Relaxed structures: Co5B2P

In Co5B2P, one Co atom in 20 (4-fold site) was replaced by Fe, Ru or Pd. All runs used one cell of 32 atoms, in which the atoms and the lattice relaxed.

Co5B2P (Fmmm), spin-polarized, relaxed in r2SCAN:
{"group": "Fmmm", "cell": {"a": 7.697, "b": 7.698, "c": 9.856}, "sites": [["B", "8g", 0.1225, 0, 0], ["B", "8h", 0, 0.1226, 0.5], ["Co", "8e", 0.25, 0.25, 0], ["Co", "16m", 0, 0.1647, 0.1398], ["Co", "16n", 0.1648, 0, 0.3603], ["P", "8f", 0.25, 0.25, 0.25]]}

Co5B2P (started in Fmmm), spin-polarized, relaxed in PBEsol (doubtful: it relaxed to a cell whose proportions differ from the given one's by over 8%):
{"group": "I4/mcm", "cell": {"a": 5.225, "c": 10.352}, "sites": [["B", "8h", 0.1245, 0.3755, 0.5], ["Co", "4c", 0, 0, 0], ["Co", "16l", 0.1686, 0.3314, 0.1421], ["P", "4a", 0, 0, 0.25]]}

Fe substituting for Co (4-fold site) in Co5B2P (Fmmm), 1 in 20, spin-polarized, relaxed in r2SCAN:
{"group": "C2/m", "cell": {"a": 7.681, "b": 9.922, "c": 7.685, "beta": 90.05}, "sites": [["B", "4i", 0.1252, 0.5, 0.2524], ["B", "4i", 0.1317, 0, 0.7409], ["B", "4i", 0.2394, 0.5, 0.8668], ["B", "4i", 0.2462, 0.5, 0.6246], ["Co", "2b", 0, 0.5, 0], ["Co", "2c", 0, 0, 0.5], ["Co", "2d", 0, 0.5, 0.5], ["Co", "8j", 0.0834, 0.3554, 0.7471], ["Co", "8j", 0.0861, 0.1363, 0.246], ["Co", "8j", 0.2448, 0.1375, 0.9162], ["Co", "8j", 0.2478, 0.3573, 0.4142], ["Fe", "2a", 0, 0, 0], ["P", "4g", 0, 0.2585, 0], ["P", "4h", 0, 0.2472, 0.5]]}

Fe substituting for Co (4-fold site) in Co5B2P (Fmmm), 1 in 20, spin-polarized, relaxed in PBEsol (doubtful: it relaxed to a cell whose proportions differ from the given one's by over 8%):
{"group": "C2/m", "cell": {"a": 7.399, "b": 10.338, "c": 7.399, "beta": 90.02}, "sites": [["B", "4i", 0.1252, 0.5, 0.2501], ["B", "4i", 0.1258, 0, 0.7496], ["B", "4i", 0.2491, 0.5, 0.8745], ["B", "4i", 0.2495, 0.5, 0.6254], ["Co", "2b", 0, 0.5, 0], ["Co", "2c", 0, 0, 0.5], ["Co", "2d", 0, 0.5, 0.5], ["Co", "8j", 0.0809, 0.3574, 0.749], ["Co", "8j", 0.0827, 0.1418, 0.2491], ["Co", "8j", 0.2488, 0.3579, 0.4188], ["Co", "8j", 0.2493, 0.1423, 0.9176], ["Fe", "2a", 0, 0, 0], ["P", "4g", 0, 0.2502, 0], ["P", "4h", 0, 0.2484, 0.5]]}

Ru substituting for Co (4-fold site) in Co5B2P (Fmmm), 1 in 20, spin-polarized, relaxed in r2SCAN:
{"group": "C2/m", "cell": {"a": 7.697, "b": 9.97, "c": 7.707, "beta": 90.02}, "sites": [["B", "4i", 0.1278, 0, 0.7466], ["B", "4i", 0.1282, 0.5, 0.249], ["B", "4i", 0.2474, 0, 0.3715], ["B", "4i", 0.2478, 0.5, 0.8725], ["Co", "2b", 0, 0.5, 0], ["Co", "2c", 0, 0, 0.5], ["Co", "2d", 0, 0.5, 0.5], ["Co", "8j", 0.0837, 0.3632, 0.7507], ["Co", "8j", 0.089, 0.1467, 0.2592], ["Co", "8j", 0.2408, 0.3543, 0.0915], ["Co", "8j", 0.2496, 0.1385, 0.5821], ["P", "4g", 0, 0.2468, 0], ["P", "4h", 0, 0.2523, 0.5], ["Ru", "2a", 0, 0, 0]]}

Ru substituting for Co (4-fold site) in Co5B2P (Fmmm), 1 in 20, spin-polarized, relaxed in PBEsol (doubtful: it relaxed to a cell whose proportions differ from the given one's by over 8%):
{"group": "C2/m", "cell": {"a": 7.458, "b": 10.317, "c": 7.463, "beta": 90.07}, "sites": [["B", "4i", 0.1236, 0.5, 0.251], ["B", "4i", 0.1296, 0, 0.7427], ["B", "4i", 0.2429, 0.5, 0.8707], ["B", "4i", 0.2493, 0.5, 0.6241], ["Co", "2b", 0, 0.5, 0], ["Co", "2c", 0, 0, 0.5], ["Co", "2d", 0, 0.5, 0.5], ["Co", "8j", 0.0818, 0.3573, 0.7537], ["Co", "8j", 0.0874, 0.1457, 0.2599], ["Co", "8j", 0.2396, 0.3541, 0.0886], ["Co", "8j", 0.2472, 0.1426, 0.5809], ["P", "4g", 0, 0.2431, 0], ["P", "4h", 0, 0.2552, 0.5], ["Ru", "2a", 0, 0, 0]]}

Pd substituting for Co (4-fold site) in Co5B2P (Fmmm), 1 in 20, spin-polarized, relaxed in r2SCAN:
{"group": "C2/m", "cell": {"a": 7.697, "b": 10.003, "c": 7.712, "beta": 90.04}, "sites": [["B", "4i", 0.1292, 0.5, 0.7507], ["B", "4i", 0.1308, 0, 0.2588], ["B", "4i", 0.2441, 0.5, 0.1305], ["B", "4i", 0.2453, 0, 0.6288], ["Co", "2b", 0, 0.5, 0], ["Co", "2c", 0, 0, 0.5], ["Co", "2d", 0, 0.5, 0.5], ["Co", "8j", 0.0854, 0.363, 0.2513], ["Co", "8j", 0.0871, 0.1473, 0.7438], ["Co", "8j", 0.2449, 0.3541, 0.9087], ["Co", "8j", 0.2496, 0.1399, 0.4176], ["P", "4g", 0, 0.2554, 0], ["P", "4h", 0, 0.2515, 0.5], ["Pd", "2a", 0, 0, 0]]}

Pd substituting for Co (4-fold site) in Co5B2P (Fmmm), 1 in 20, spin-polarized, relaxed in PBEsol (doubtful: it relaxed to a cell whose proportions differ from the given one's by over 8%):
{"group": "C2/m", "cell": {"a": 7.44, "b": 10.391, "c": 7.45, "beta": 90.02}, "sites": [["B", "4i", 0.1244, 0.5, 0.25], ["B", "4i", 0.1308, 0, 0.739], ["B", "4i", 0.2402, 0.5, 0.8694], ["B", "4i", 0.2485, 0, 0.3752], ["Co", "2b", 0, 0.5, 0], ["Co", "2c", 0, 0, 0.5], ["Co", "2d", 0, 0.5, 0.5], ["Co", "8j", 0.0823, 0.146, 0.26], ["Co", "8j", 0.083, 0.3586, 0.7522], ["Co", "8j", 0.2415, 0.3542, 0.0866], ["Co", "8j", 0.2467, 0.142, 0.5799], ["P", "4g", 0, 0.2494, 0], ["P", "4h", 0, 0.2558, 0.5], ["Pd", "2a", 0, 0, 0]]}
